Computed properties of Ga4B2Sb3P3 (P1)

This crystal was modelled from InP (F-43m) by replacing 66.7% of the In by Ga in an ordered pattern, then replacing In by B, then replacing 50% of the P by Sb in an ordered pattern.

Method
The geometry is from LDA (420 eV cutoff). Single-point runs followed with the hybrid HSEsol. Values from the machine-learned potential PET-MAD-S 1.6 follow a separate relaxation.

Computing times, on virtual CPUs of a shared Intel Xeon (Granite Rapids) server
Method | k-points | One run
LDA | 5×5×4 | 4.8 min on 1 CPU
r2SCAN | 5×5×4 | 4.7 min on 1 CPU
HSEsol | 3×3×2 | 7.8 min on 2 CPUs
PET-MAD-S 1.6 | n/a | under 1 s on 1 CPU
One run is the wall time to compute the 12-atom cell from scratch, at fixed geometry with those k-points, plus any analysis of its bands, orbitals and charges, which differs between methods.

The HSEsol k-mesh misses a band edge, which was reached by a step of 0.22 eV along the LDA bands. The formation energy's elemental references include orthorhombic P. A review of the runs doubts the band gap from r2SCAN and HSEsol, as the k-points may have missed a band edge, or a crossing of bands.

Properties
Property | LDA | HSEsol | PET-MAD-S 1.6
Band gap (eV) | 0.00 | 0.52 | n/a
Formation energy (eV/atom) | −0.032 | n/a | −0.090
Volume per atom (Å³) | 19.60 | n/a | 20.34
Bulk modulus (GPa) | n/a | n/a | 78

It has no band gap in LDA.

Stability
At 0 K, PET-MAD-S 1.6 finds no imaginary vibration at the zone centre. Its LDA energy of mixing from Ga2BP3 and Ga2BSb3 in the Cc structure is +80 meV/atom.

Structure
The crystal is triclinic (P1). Its primitive cell in POSCAR format:
Ga4B2Sb3P3
1.0
5.4658 2.6662 -2.7498
-2.7351 2.6681 5.4973
2.6551 -5.2565 2.669
Sb P Ga B
3 3 4 2
Direct
0.152 0.1549 0.3951
0.755 0.473 0.3941
0.3138 0.9276 0.8951
0.0004 0.3348 0.8956
0.5806 0.6238 0.8447
0.4543 0.7406 0.3442
0.9728 0.9942 0.9796
0.8042 0.1477 0.5138
0.6855 0.3685 0.9818
0.1971 0.8175 0.484
0.4881 0.5353 0.5159
0.3462 0.6321 0.006